NbZrTa2Si8 (Amm2)

NbZrTa2Si8 was built from HfZrTi2Si8 (Amm2; itself made from TiSi2 by substitution) by replacing Hf by Nb, then replacing Ti by Ta.

How was it computed?
r2SCAN: meta-GGA DFT (our DFT code), gave the structure
PBEsol: plane-wave DFT (our DFT code), relaxed for itself
MACE-MPA-0: machine-learned potential, relaxed for itself

Computing times, on virtual CPUs of a shared Intel Xeon (Granite Rapids) server
Method | k-points | One run
r2SCAN (our DFT code) | 9×5×9 | 3 min on 2 CPUs
r2SCAN (VASP) | 9×5×9 | not given
PBEsol (our DFT code) | 9×5×9 | 2.3 min on 1 CPU
r2SCAN+SOC (our DFT code) | 9×5×9 | 9.9 min on 2 CPUs
MACE-MPA-0 | n/a | under 1 s on 1 CPU
One run is the wall time to compute the 12-atom cell from scratch, at fixed geometry with those k-points, plus any analysis of its bands, orbitals and charges, which differs between methods.

The density of states is a broadened average over interpolated bands, and can be 20% or more from the value at the Fermi level itself.

Where are the atoms?
The crystal is orthorhombic (Amm2). Its primitive cell in extended XYZ format, in Å:
12
Lattice="0 -3.5777 0 7.175 0.0001 0 0 1.7889 7.1669" pbc="T T T"
Si 1.849 -1.789 0.768
Si 3.587 0 6.302
Si 1.803 0 3.617
Si 3.588 -1.789 3.591
Si 5.326 -1.789 0.768
Si 0 0 6.357
Si 5.372 0 3.617
Si 0 -1.789 3.641
Ta 1.815 -1.789 5.609
Ta 5.36 -1.789 5.609
Zr 0 0 1.525
Nb 3.587 0 1.599

What does the calculation predict?
Property | Method and value
Formation energy (eV/atom) | r2SCAN gives −0.382, PBEsol gives −0.488, MACE-MPA-0 gives −0.443
Volume per atom (Å³) | r2SCAN gives 15.33, PBEsol gives 15.08, MACE-MPA-0 gives 15.21
Bulk modulus (GPa) | MACE-MPA-0 gives 172
Density of states within 0.4 eV of E_F (states/eV per atom) | r2SCAN gives 0.38, PBEsol gives 0.41

It has no band gap in r2SCAN.

What is known of its stability?
At 0 K, MACE-MPA-0 finds no imaginary vibration in a supercell of 24 atoms.